Relaxed structures: Ba2SrB2O6

In Ba2SrB2O6, one Sr atom in 4 was replaced by Y, La or Pb. All runs used one cell of 44 atoms, in which the atoms and the lattice relaxed.

Y substituting for Sr in Ba2SrB2O6 (R-3m), 1 in 4, spin-polarized, relaxed in r2SCAN:
{"group": "R-3m", "cell": {"a": 10.95, "c": 18.912}, "sites": [["B", "6c", 0, 0, 0.424], ["B", "18h", 0.0012, 0.5006, 0.5802], ["Ba", "6c", 0, 0, 0.2138], ["Ba", "18h", 0.0028, 0.5014, 0.2128], ["O", "18h", 0.0731, 0.1461, 0.4248], ["O", "18h", 0.0928, 0.1855, 0.9234], ["O", "36i", 0.0223, 0.2629, 0.7583], ["Sr", "9e", 0, 0.5, 0], ["Y", "3a", 0, 0, 0]]}

Y substituting for Sr in Ba2SrB2O6 (R-3m), 1 in 4, spin-polarized, relaxed in PBEsol:
{"group": "R-3m", "cell": {"a": 10.867, "c": 18.771}, "sites": [["B", "6c", 0, 0, 0.4247], ["B", "18h", 0.0008, 0.5004, 0.5793], ["Ba", "6c", 0, 0, 0.2122], ["Ba", "18h", 0.0028, 0.5014, 0.2119], ["O", "18h", 0.0738, 0.1476, 0.4254], ["O", "18h", 0.0922, 0.1845, 0.9226], ["O", "36i", 0.0206, 0.2617, 0.7592], ["Sr", "9e", 0, 0.5, 0], ["Y", "3a", 0, 0, 0]]}

La substituting for Sr in Ba2SrB2O6 (R-3m), 1 in 4, relaxed in r2SCAN:
{"group": "R-3m", "cell": {"a": 10.976, "c": 19.208}, "sites": [["B", "6c", 0, 0, 0.4237], ["B", "18h", 0.0002, 0.5001, 0.4229], ["Ba", "6c", 0, 0, 0.2125], ["Ba", "18h", 0.0031, 0.5015, 0.2099], ["La", "3a", 0, 0, 0], ["O", "18h", 0.0729, 0.1457, 0.424], ["O", "18h", 0.0931, 0.1863, 0.9128], ["O", "36i", 0.0215, 0.2615, 0.7578], ["Sr", "9e", 0, 0.5, 0]]}

La substituting for Sr in Ba2SrB2O6 (R-3m), 1 in 4, relaxed in PBEsol:
{"group": "R-3m", "cell": {"a": 10.894, "c": 19.051}, "sites": [["B", "6c", 0, 0, 0.4243], ["B", "18h", 0.0004, 0.5002, 0.4235], ["Ba", "6c", 0, 0, 0.2114], ["Ba", "18h", 0.0031, 0.5015, 0.2092], ["La", "3a", 0, 0, 0], ["O", "18h", 0.0736, 0.1472, 0.4246], ["O", "18h", 0.0925, 0.185, 0.9124], ["O", "36i", 0.0199, 0.2606, 0.7585], ["Sr", "9e", 0, 0.5, 0]]}

Pb substituting for Sr in Ba2SrB2O6 (R-3m), 1 in 4, relaxed in r2SCAN:
{"group": "R-3m", "cell": {"a": 11.031, "c": 18.863}, "sites": [["B", "6c", 0, 0, 0.4232], ["B", "18h", 0.0008, 0.5004, 0.5764], ["Ba", "6c", 0, 0, 0.2125], ["Ba", "18h", 0.0001, 0.5001, 0.2108], ["O", "18h", 0.0725, 0.145, 0.423], ["O", "18h", 0.0936, 0.1872, 0.9059], ["O", "36i", 0.0224, 0.2624, 0.7552], ["Pb", "3a", 0, 0, 0], ["Sr", "9e", 0, 0.5, 0]]}

Pb substituting for Sr in Ba2SrB2O6 (R-3m), 1 in 4, relaxed in PBEsol:
{"group": "R-3m", "cell": {"a": 10.939, "c": 18.798}, "sites": [["B", "6c", 0, 0, 0.424], ["B", "18h", 0.0006, 0.5003, 0.5755], ["Ba", "6c", 0, 0, 0.2113], ["Ba", "18h", 0, 0.5, 0.7912], ["O", "18h", 0.0733, 0.1466, 0.4238], ["O", "18h", 0.0929, 0.1859, 0.905], ["O", "36i", 0.0207, 0.2614, 0.756], ["Pb", "3a", 0, 0, 0], ["Sr", "9e", 0, 0.5, 0]]}
